Relaxed structures: Li5TaO5

In Li5TaO5, every O atom was replaced by S or Se. Each began in the structure of Li5TaO5, and the atoms and the lattice relaxed within its symmetry.

Li5TaO5 (C2/m), relaxed in LAK (VASP):
{"group": "C2/m", "cell": {"a": 9.794, "b": 4.009, "c": 5.837, "beta": 108.56}, "sites": [["Li", "2c", 0, 0, 0.5], ["Li", "4i", 0.1921, 0.5, 0.8598], ["Li", "4i", 0.216, 0.5, 0.3485], ["O", "2b", 0, 0.5, 0], ["O", "4i", 0.1457, 0, 0.8266], ["O", "4i", 0.1565, 0, 0.3173], ["Ta", "2a", 0, 0, 0]]}

Li5TaS5 (C2/m), unstable to distortion according to a learned potential, relaxed in LAK (VASP):
{"group": "C2/m", "cell": {"a": 12.16, "b": 4.901, "c": 7.253, "beta": 108.71}, "sites": [["Li", "2c", 0, 0, 0.5], ["Li", "4i", 0.1982, 0.5, 0.8634], ["Li", "4i", 0.2014, 0.5, 0.3294], ["S", "2b", 0, 0.5, 0], ["S", "4i", 0.1445, 0, 0.8253], ["S", "4i", 0.155, 0, 0.318], ["Ta", "2a", 0, 0, 0]]}

Li5TaSe5 (C2/m), unstable to distortion according to a learned potential, relaxed in LAK (VASP):
{"group": "C2/m", "cell": {"a": 13.072, "b": 5.086, "c": 7.698, "beta": 108.47}, "sites": [["Li", "2c", 0, 0, 0.5], ["Li", "4i", 0.2035, 0.5, 0.3308], ["Li", "4i", 0.2071, 0.5, 0.8621], ["Se", "2b", 0, 0.5, 0], ["Se", "4i", 0.1432, 0, 0.8239], ["Se", "4i", 0.1521, 0, 0.3188], ["Ta", "2a", 0, 0, 0]]}
